Co5Pd (P4/mmm)

The starting structure is that of Co (Fm-3m), with 1/6 of the Co replaced by Pd in one ordered arrangement.

Structure relaxed by PBEsol in the program VASP. Relaxed separately: the machine-learned potential SevenNet-l3i5.

Computing times, on virtual CPUs of a shared Intel Xeon server
Method | k-points | One run
PBEsol (VASP) | 14×14×3 | 2.1 min on 2 CPUs
SevenNet-l3i5 | n/a | under 1 s on 1 CPU
One run is the wall time to compute the 6-atom cell from scratch, at fixed geometry with those k-points, plus any analysis of its bands, orbitals and charges, which differs between methods.

The density of states is a broadened average over interpolated bands, and can be 20% or more from the value at the Fermi level itself. Bulk Co5Pd was computed with parallel spins. At its relaxed geometry under PBEsol, the lower of two antiparallel starts ends about 20 meV per magnetic atom higher, and no other order was tried.

The crystal is tetragonal, P4/mmm (No. 123), with a = 2.538 Å, c = 10.392 Å. Its sites are Co 2g (0, 0, 0.3403), 2h (1/2, 1/2, 0.1845), 1d (1/2, 1/2, 1/2); Pd 1a (0, 0, 0).

At 0 K, PBEsol finds no imaginary vibration at the zone centre. In PBEsol it is unstable against its elements.

Property | PBEsol | SevenNet-l3i5
Formation energy (eV/atom) | 0.057 | −0.012
Spin moment per atom (μB) | 1.42 | n/a
Volume per atom (Å³) | 11.16 | 11.87
Bulk modulus (GPa) | 229 | 159
Density of states at E_F (states/eV per atom) | 1.13 | n/a
Shear modulus (GPa) | 102 | 67
Debye temperature from elasticity (K) | 477 | 392
Highest phonon at Γ (cm⁻¹) | 264 | 272

It has no band gap in PBEsol, and the states at the Fermi level are mainly Co d.